Relaxed structures: PdNiGe2

A uniaxial stress strained PdNiGe2 along [001]. Positive strain is tensile. Indices refer to the conventional cell of the ordered crystal (P21/m). The atoms and the rest of the lattice relaxed, so that the only stress is the imposed one.

PdNiGe2 (P21/m), relaxed in HSE06 (our DFT code):
{"group": "P2_1/m", "cell": {"a": 5.639, "b": 3.443, "c": 6.026, "beta": 90.41}, "sites": [["Ge", "2e", 0.21, 0.75, 0.5777], ["Ge", "2e", 0.3268, 0.25, 0.0852], ["Ni", "2e", 0.4942, 0.25, 0.6903], ["Pd", "2e", 0.001, 0.75, 0.1949]]}

PdNiGe2 (P21/m), relaxed in rev-vdW-DF2 (CP2K):
{"group": "P2_1/m", "cell": {"a": 5.619, "b": 3.579, "c": 6.106, "beta": 90.13}, "sites": [["Ge", "2e", 0.2131, 0.75, 0.582], ["Ge", "2e", 0.3265, 0.25, 0.0889], ["Ni", "2e", 0.4939, 0.25, 0.6939], ["Pd", "2e", 0.0013, 0.75, 0.1945]]}

PdNiGe2 (P21/m), -1.2% uniaxial strain along [001], relaxed in r2SCAN (our DFT code):
{"group": "P2_1/m", "cell": {"a": 5.56, "b": 3.536, "c": 5.978, "beta": 90.18}, "sites": [["Ge", "2e", 0.2106, 0.75, 0.582], ["Ge", "2e", 0.3299, 0.25, 0.0869], ["Ni", "2e", 0.4934, 0.25, 0.692], ["Pd", "2e", 0.002, 0.75, 0.1953]]}

PdNiGe2 (P21/m), -1.2% uniaxial strain along [001], relaxed in PBEsol (our DFT code):
{"group": "P2_1/m", "cell": {"a": 5.536, "b": 3.528, "c": 5.919, "beta": 90.23}, "sites": [["Ge", "2e", 0.2077, 0.75, 0.5837], ["Ge", "2e", 0.3305, 0.25, 0.0894], ["Ni", "2e", 0.4917, 0.25, 0.6889], ["Pd", "2e", 0.0041, 0.75, 0.1926]]}

PdNiGe2 (P21/m), -1.2% uniaxial strain along [001], relaxed in HSE06 (our DFT code):
{"group": "P2_1/m", "cell": {"a": 5.63, "b": 3.48, "c": 5.953, "beta": 90.35}, "sites": [["Ge", "2e", 0.21, 0.75, 0.5806], ["Ge", "2e", 0.3277, 0.25, 0.0873], ["Ni", "2e", 0.4936, 0.25, 0.6896], ["Pd", "2e", 0.0018, 0.75, 0.1946]]}

PdNiGe2 (P21/m), -1.2% uniaxial strain along [001], relaxed in rev-vdW-DF2 (CP2K):
{"group": "P2_1/m", "cell": {"a": 5.641, "b": 3.595, "c": 6.033, "beta": 90.13}, "sites": [["Ge", "2e", 0.2121, 0.75, 0.5841], ["Ge", "2e", 0.3273, 0.25, 0.0905], ["Ni", "2e", 0.4934, 0.25, 0.6913], ["Pd", "2e", 0.002, 0.75, 0.1939]]}

PdNiGe2 (P21/m), -2.4% uniaxial strain along [001], relaxed in r2SCAN (our DFT code):
{"group": "P2_1/m", "cell": {"a": 5.577, "b": 3.556, "c": 5.905, "beta": 90.14}, "sites": [["Ge", "2e", 0.2105, 0.75, 0.5843], ["Ge", "2e", 0.3304, 0.25, 0.0886], ["Ni", "2e", 0.4929, 0.25, 0.6909], ["Pd", "2e", 0.0025, 0.75, 0.1949]]}

PdNiGe2 (P21/m), -2.4% uniaxial strain along [001], relaxed in PBEsol (our DFT code):
{"group": "P2_1/m", "cell": {"a": 5.549, "b": 3.551, "c": 5.847, "beta": 90.18}, "sites": [["Ge", "2e", 0.2076, 0.75, 0.5863], ["Ge", "2e", 0.331, 0.25, 0.0913], ["Ni", "2e", 0.491, 0.25, 0.6879], ["Pd", "2e", 0.0048, 0.75, 0.1922]]}

PdNiGe2 (P21/m), -2.4% uniaxial strain along [001], relaxed in HSE06 (our DFT code):
{"group": "P2_1/m", "cell": {"a": 5.63, "b": 3.512, "c": 5.881, "beta": 90.31}, "sites": [["Ge", "2e", 0.2102, 0.75, 0.5834], ["Ge", "2e", 0.3284, 0.25, 0.0893], ["Ni", "2e", 0.4929, 0.25, 0.6889], ["Pd", "2e", 0.0025, 0.75, 0.1943]]}

PdNiGe2 (P21/m), -2.4% uniaxial strain along [001], relaxed in rev-vdW-DF2 (CP2K):
{"group": "P2_1/m", "cell": {"a": 5.666, "b": 3.61, "c": 5.959, "beta": 90.11}, "sites": [["Ge", "2e", 0.2115, 0.75, 0.5863], ["Ge", "2e", 0.3279, 0.25, 0.0921], ["Ni", "2e", 0.4926, 0.25, 0.6892], ["Pd", "2e", 0.0027, 0.75, 0.1935]]}

PdNiGe2 (P21/m), -3.6% uniaxial strain along [001], relaxed in r2SCAN (our DFT code):
{"group": "P2_1/m", "cell": {"a": 5.596, "b": 3.577, "c": 5.833, "beta": 90.11}, "sites": [["Ge", "2e", 0.2108, 0.75, 0.5869], ["Ge", "2e", 0.3309, 0.25, 0.0903], ["Ni", "2e", 0.4923, 0.25, 0.6898], ["Pd", "2e", 0.0029, 0.75, 0.1947]]}

PdNiGe2 (P21/m), -3.6% uniaxial strain along [001], relaxed in PBEsol (our DFT code):
{"group": "P2_1/m", "cell": {"a": 5.564, "b": 3.576, "c": 5.775, "beta": 90.15}, "sites": [["Ge", "2e", 0.2079, 0.75, 0.5892], ["Ge", "2e", 0.3315, 0.25, 0.0933], ["Ni", "2e", 0.4904, 0.25, 0.687], ["Pd", "2e", 0.0055, 0.75, 0.1921]]}

PdNiGe2 (P21/m), -3.6% uniaxial strain along [001], relaxed in HSE06 (our DFT code):
{"group": "P2_1/m", "cell": {"a": 5.633, "b": 3.543, "c": 5.809, "beta": 90.27}, "sites": [["Ge", "2e", 0.2106, 0.75, 0.5865], ["Ge", "2e", 0.3291, 0.25, 0.0915], ["Ni", "2e", 0.4921, 0.25, 0.6882], ["Pd", "2e", 0.0033, 0.75, 0.1941]]}

PdNiGe2 (P21/m), -3.6% uniaxial strain along [001], relaxed in rev-vdW-DF2 (CP2K):
{"group": "P2_1/m", "cell": {"a": 5.693, "b": 3.627, "c": 5.886, "beta": 90.08}, "sites": [["Ge", "2e", 0.2115, 0.75, 0.5885], ["Ge", "2e", 0.3284, 0.25, 0.0938], ["Ni", "2e", 0.4916, 0.25, 0.6878], ["Pd", "2e", 0.0035, 0.75, 0.1932]]}

PdNiGe2 (P21/m), -3.6% uniaxial strain along [001], other dimensions held, relaxed in r2SCAN (our DFT code):
{"group": "P2_1/m", "cell": {"a": 5.544, "b": 3.517, "c": 5.833, "beta": 90.21}, "sites": [["Ge", "2e", 0.2089, 0.75, 0.5844], ["Ge", "2e", 0.3321, 0.25, 0.0888], ["Ni", "2e", 0.4916, 0.25, 0.6888], ["Pd", "2e", 0.004, 0.75, 0.1937]]}

PdNiGe2 (P21/m), -3.6% uniaxial strain along [001], other dimensions held, relaxed in PBEsol (our DFT code):
{"group": "P2_1/m", "cell": {"a": 5.521, "b": 3.507, "c": 5.775, "beta": 90.27}, "sites": [["Ge", "2e", 0.2063, 0.75, 0.5863], ["Ge", "2e", 0.3326, 0.25, 0.0912], ["Ni", "2e", 0.4898, 0.25, 0.686], ["Pd", "2e", 0.0063, 0.75, 0.1913]]}

PdNiGe2 (P21/m), -3.6% uniaxial strain along [001], other dimensions held, relaxed in HSE06 (our DFT code):
{"group": "P2_1/m", "cell": {"a": 5.638, "b": 3.444, "c": 5.809, "beta": 90.4}, "sites": [["Ge", "2e", 0.2096, 0.75, 0.5823], ["Ge", "2e", 0.3296, 0.25, 0.0879], ["Ni", "2e", 0.4917, 0.25, 0.6872], ["Pd", "2e", 0.0038, 0.75, 0.1938]]}

PdNiGe2 (P21/m), -3.6% uniaxial strain along [001], other dimensions held, relaxed in rev-vdW-DF2 (CP2K):
{"group": "P2_1/m", "cell": {"a": 5.619, "b": 3.58, "c": 5.886, "beta": 90.12}, "sites": [["Ge", "2e", 0.2095, 0.75, 0.5867], ["Ge", "2e", 0.3302, 0.25, 0.0926], ["Ni", "2e", 0.4909, 0.25, 0.6869], ["Pd", "2e", 0.0044, 0.75, 0.1923]]}
